Sn4AsI5 (C2/m)

This crystal was built from Pb4AsI5 (C2/m) by replacing Pb by Sn.

Our DFT code relaxed the cell in HSE06, with our DFT code's soft PAW datasets, plane waves to 420 eV, Gaussian smearing of 0.02 eV, and energies, forces and stresses corrected to twice the k-points along each axis by r2SCAN's change. A copy was also relaxed with r2SCAN (our DFT code) and the machine-learned potential PET-OMat-S.

Computing times, on virtual CPUs of a shared Intel Xeon server
Method | k-points | One run
HSE06 (our DFT code) | 4×2×4 | 4.2 min on 2 CPUs
r2SCAN (our DFT code) | 6×3×6 | 3 min on 2 CPUs
DSH (our DFT code) | 3×2×3 | 3.9 min on 2 CPUs
PET-OMat-S | n/a | under 1 s on 1 CPU
One run is the wall time to compute the 10-atom cell from scratch, at fixed geometry with those k-points, plus any analysis of its bands, orbitals and charges, which differs between methods. One run of DSH (our DFT code) leaves out the run for its permittivity. Semilocal runs correct the energies, forces and stresses of HSE06 (our DFT code) for a coarse k-mesh, and a single run's time leaves them out.

Spin-orbit coupling is left out of the properties listed below, though the crystal holds I. The formation energy's elemental references include the I2 molecule. The HSE06 k-mesh is coarse, which can put its gap about 0.05 eV off.

data_Sn4AsI5
_symmetry_space_group_name_H-M 'C2/m'
_symmetry_Int_Tables_number 12
_cell_length_a 19.78
_cell_length_b 4.445
_cell_length_c 8.957
_cell_angle_alpha 90
_cell_angle_beta 102.64
_cell_angle_gamma 90
loop_
_atom_site_label
_atom_site_fract_x
_atom_site_fract_y
_atom_site_fract_z
As1 0 0 0
I1 0 0 0.5
I2 0.333 0 0.1716
I3 0.6615 0 0.3309
Sn1 0.1498 0 0.0747
Sn2 0.5 0 0.2251

Property | Method and value
Band gap (eV) | HSE06 gives 0.67, r2SCAN gives 0.50
Formation energy (eV/atom) | HSE06 gives −0.432, r2SCAN gives −0.486, PET-OMat-S gives −0.475
Volume per atom (Å³) | HSE06 gives 38.42, r2SCAN gives 38.04, PET-OMat-S gives 39.29
Bulk modulus (GPa) | PET-OMat-S gives 12

PBEsol in our DFT code disagrees on the band gap, giving 0.18 eV. Local-orbital rev-vdW-DF2 in the program CP2K disagrees on the formation energy, giving −0.639 eV/atom.

At 0 K, HSE06 finds it unstable, with imaginary vibration at the zone centre (down to 44i cm⁻¹), though PBEsol in our DFT code finds no imaginary vibration at the zone centre.